Computed properties of TiTaWVC2 (Pm)

This crystal was modelled from TiTa2VC2 (Pm; itself made from Ta2C by substitution) by making a 1 + 1 superlattice of Ta and W (100) planes (on the ordered crystal's own axes).

Method
We optimised the atoms and lattice with plane-wave r2SCAN in VASP, keeping the symmetry. We then ran PBEsol (GPAW) on the result. For comparison we relaxed it with PBE (Quantum ESPRESSO) and the machine-learned potential PET-MAD-S 1.6.

Computing times, on virtual CPUs of a shared server
Method | k-points | One run
r2SCAN (VASP) | 13×8×8 | not given
r2SCAN (GPAW) | 13×8×8 | 4.2 min on 8 CPUs
PBE (Quantum ESPRESSO) | 13×8×8 | not given
PBEsol (GPAW) | 13×8×8 | 5.8 min on 2 CPUs
SCAN (GPAW) | 13×8×8 | 4.9 min on 8 CPUs
PET-MAD-S 1.6 | n/a | under 1 s on 1 CPU
One run is the wall time to compute the 6-atom cell from scratch, at fixed geometry with those k-points, plus any analysis of its bands, orbitals and charges, which differs between methods.

The density of states is a broadened average over interpolated bands, and can be 20% or more from the value at the Fermi level itself. The formation energy's elemental references include diamond-cubic C. A review of the runs doubts the density of states from PBE (Quantum ESPRESSO) and PBEsol (GPAW), as the average over energy may be far from the value at the Fermi level itself, and can even change the other way.

Structure
The crystal is monoclinic (Pm). Its primitive cell in POSCAR format:
TiTaWVC2
1.0
-3.0231 0 0
0 -0.2513 -4.7587
0 -5.1921 0.2257
C Ti V W Ta
2 1 1 1 1
Direct
0 0.0078 0.9984
0.5 0.0058 0.5015
0.5 0.746 0.1669
0.5 0.2464 0.8328
0 0.2538 0.3287
0 0.7401 0.6718

Properties
Property | Method and value
Formation energy (eV/atom) | r2SCAN gives −0.582, PBE gives −0.528, PET-MAD-S 1.6 gives −0.585
Volume per atom (Å³) | r2SCAN gives 12.48, PBE gives 12.58, PET-MAD-S 1.6 gives 12.44
Bulk modulus (GPa) | PET-MAD-S 1.6 gives 237
Density of states within 0.4 eV of E_F (states/eV per atom) | r2SCAN gives 0.38, PBE gives 0.47, PBEsol gives 0.48

It has no band gap in r2SCAN, and the states at the Fermi level are mainly V d and W d.

Stability
At 0 K, PET-MAD-S 1.6 finds no imaginary vibration in a supercell of 48 atoms.